Relaxed structures: VFeCoSi

In VFeCoSi, every Si atom was replaced by Zn, Ge or Sn. Each began in the structure of VFeCoSi, and the atoms and the lattice relaxed within its symmetry.

VFeCoSi (F-43m), spin-polarized, relaxed in AM05 (VASP):
{"group": "F-43m", "cell": {"a": 5.58}, "sites": [["Co", "4d", 0.25, 0.25, 0.75], ["Fe", "4c", 0.25, 0.25, 0.25], ["Si", "4b", 0, 0, 0.5], ["V", "4a", 0, 0, 0]]}

VFeCoSi (F-43m), spin-polarized, relaxed in r2SCAN (GPAW):
{"group": "F-43m", "cell": {"a": 5.638}, "sites": [["Co", "4c", 0.25, 0.25, 0.25], ["Fe", "4d", 0.25, 0.25, 0.75], ["Si", "4b", 0, 0, 0.5], ["V", "4a", 0, 0, 0]]}

VFeCoSi (F-43m), spin-polarized, relaxed in r2SCAN-L (VASP):
{"group": "F-43m", "cell": {"a": 5.629}, "sites": [["Co", "4c", 0.25, 0.25, 0.25], ["Fe", "4d", 0.25, 0.25, 0.75], ["Si", "4b", 0, 0, 0.5], ["V", "4a", 0, 0, 0]]}

VFeCoZn (F-43m), relaxed in r2SCAN (GPAW):
{"group": "F-43m", "cell": {"a": 5.663}, "sites": [["Co", "4c", 0.25, 0.25, 0.25], ["Fe", "4d", 0.25, 0.25, 0.75], ["V", "4a", 0, 0, 0], ["Zn", "4b", 0, 0, 0.5]]}

VFeCoZn (F-43m), relaxed in r2SCAN-L (VASP):
{"group": "F-43m", "cell": {"a": 5.675}, "sites": [["Co", "4c", 0.25, 0.25, 0.25], ["Fe", "4d", 0.25, 0.25, 0.75], ["V", "4a", 0, 0, 0], ["Zn", "4b", 0, 0, 0.5]]}

VFeCoGe (F-43m), spin-polarized, relaxed in PBEsol (our DFT code):
{"group": "F-43m", "cell": {"a": 5.675}, "sites": [["Co", "4c", 0.25, 0.25, 0.25], ["Fe", "4d", 0.25, 0.25, 0.75], ["Ge", "4b", 0, 0, 0.5], ["V", "4a", 0, 0, 0]]}

VFeCoGe (F-43m), spin-polarized, relaxed in r2SCAN (GPAW):
{"group": "F-43m", "cell": {"a": 5.731}, "sites": [["Co", "4d", 0.25, 0.25, 0.75], ["Fe", "4c", 0.25, 0.25, 0.25], ["Ge", "4b", 0, 0, 0.5], ["V", "4a", 0, 0, 0]]}

VFeCoGe (F-43m), spin-polarized, relaxed in r2SCAN-L (VASP):
{"group": "F-43m", "cell": {"a": 5.731}, "sites": [["Co", "4d", 0.25, 0.25, 0.75], ["Fe", "4c", 0.25, 0.25, 0.25], ["Ge", "4b", 0, 0, 0.5], ["V", "4a", 0, 0, 0]]}

VFeCoSn (F-43m), spin-polarized, relaxed in AM05 (VASP):
{"group": "F-43m", "cell": {"a": 5.915}, "sites": [["Co", "4c", 0.25, 0.25, 0.25], ["Fe", "4d", 0.25, 0.25, 0.75], ["Sn", "4b", 0, 0, 0.5], ["V", "4a", 0, 0, 0]]}

VFeCoSn (F-43m), spin-polarized, relaxed in r2SCAN (GPAW) (doubtful):
{"group": "F-43m", "cell": {"a": 6.01}, "sites": [["Co", "4c", 0.25, 0.25, 0.25], ["Fe", "4d", 0.25, 0.25, 0.75], ["Sn", "4b", 0, 0, 0.5], ["V", "4a", 0, 0, 0]]}

VFeCoSn (F-43m), spin-polarized, relaxed in r2SCAN-L (VASP):
{"group": "F-43m", "cell": {"a": 5.99}, "sites": [["Co", "4d", 0.25, 0.25, 0.75], ["Fe", "4c", 0.25, 0.25, 0.25], ["Sn", "4b", 0, 0, 0.5], ["V", "4a", 0, 0, 0]]}

VFeCoSn (F-43m), spin-polarized, relaxed in LDA (CP2K):
{"group": "F-43m", "cell": {"a": 5.866}, "sites": [["Co", "4c", 0.25, 0.25, 0.25], ["Fe", "4d", 0.25, 0.25, 0.75], ["Sn", "4b", 0, 0, 0.5], ["V", "4a", 0, 0, 0]]}

VFeCoGe (F-43m), held on the lattice of VFeCoSi, spin-polarized, relaxed in PBEsol (our DFT code):
{"group": "F-43m", "cell": {"a": 5.586}, "sites": [["Co", "4d", 0.25, 0.25, 0.75], ["Fe", "4c", 0.25, 0.25, 0.25], ["Ge", "4b", 0, 0, 0.5], ["V", "4a", 0, 0, 0]]}

VFeCoGe (F-43m), held on the lattice of VFeCoSi, spin-polarized, relaxed in r2SCAN (GPAW):
{"group": "F-43m", "cell": {"a": 5.639}, "sites": [["Co", "4c", 0.25, 0.25, 0.25], ["Fe", "4d", 0.25, 0.25, 0.75], ["Ge", "4b", 0, 0, 0.5], ["V", "4a", 0, 0, 0]]}

VFeCoGe (F-43m), held on the lattice of VFeCoSi, spin-polarized, relaxed in r2SCAN-L (VASP):
{"group": "F-43m", "cell": {"a": 5.629}, "sites": [["Co", "4c", 0.25, 0.25, 0.25], ["Fe", "4d", 0.25, 0.25, 0.75], ["Ge", "4b", 0, 0, 0.5], ["V", "4a", 0, 0, 0]]}
